Relaxed structures: SiO2

Films of SiO2 with (100) faces were cut to different thicknesses. Each has the bulk's composition, and bare surfaces. The in-plane lattice was held at the bulk's, and all atoms relaxed.

SiO2 (P43212), relaxed in PBE (GPAW):
{"group": "P4_32_12", "cell": {"a": 5.075, "c": 7.075}, "sites": [["O", "8b", 0.1025, 0.7605, 0.571], ["Si", "4a", 0.202, 0.202, 0]]}

The (100) surface of SiO2 (P43212), 5.1 Å film, relaxed in PBE (GPAW):
12
Lattice="5.0743 0 0 0 7.0739 0 0 0 17.1553" pbc="T T F"
O 0.513 0.51 7.492
O 3.05 1.259 7.492
O 1.134 3.245 7.54
O 3.67 5.597 7.54
Si 4.085 0.087 7.975
Si 1.548 1.682 7.975
Si 0.989 3.624 9.181
Si 3.526 5.218 9.181
O 1.404 2.06 9.615
O 3.941 6.782 9.615
O 4.561 4.047 9.663
O 2.024 4.796 9.663

The (100) surface of SiO2 (P43212), 7.6 Å film, relaxed in PBE (GPAW):
18
Lattice="5.0743 0 0 0 7.0739 0 0 0 19.7012" pbc="T T F"
O 0.57 0.452 7.537
O 3.108 1.316 7.537
Si 4.21 0.38 8.32
Si 1.672 1.389 8.32
O 1.094 2.908 8.459
O 3.631 5.934 8.459
O 1.95 0.808 9.851
O 4.487 0.96 9.851
Si 0.633 3.659 9.851
O 4.073 3.81 9.851
O 1.536 5.032 9.851
Si 3.17 5.184 9.851
O 1.094 2.908 11.242
O 3.631 5.934 11.242
Si 4.21 0.38 11.381
Si 1.672 1.389 11.381
O 0.57 0.452 12.164
O 3.108 1.316 12.164

The (100) surface of SiO2 (P43212), 10.2 Å film, relaxed in PBE (GPAW):
24
Lattice="5.0743 0 0 0 7.0739 0 0 0 22.2471" pbc="T T F"
O 0.799 3.154 6.406
O 2.775 1.171 6.765
Si 1.333 1.981 7.246
O 0.336 0.558 7.395
Si 3.863 0.27 7.463
O 3.408 6.08 8.323
O 1.666 2.226 8.894
O 4.833 4.072 9.416
Si 3.709 5.205 9.713
Si 1.158 3.382 9.922
O 2.29 4.548 10.154
O 4.225 6.258 10.847
O 0.85 2.721 11.4
O 2.785 1.011 12.093
Si 3.916 6.919 12.325
Si 1.366 1.668 12.534
O 0.242 0.535 12.831
O 3.408 5.763 13.353
O 1.666 2.544 13.924
Si 1.211 3.807 14.784
O 4.738 4.095 14.852
Si 3.741 5.518 15.001
O 2.299 4.708 15.482
O 4.275 6.691 15.841
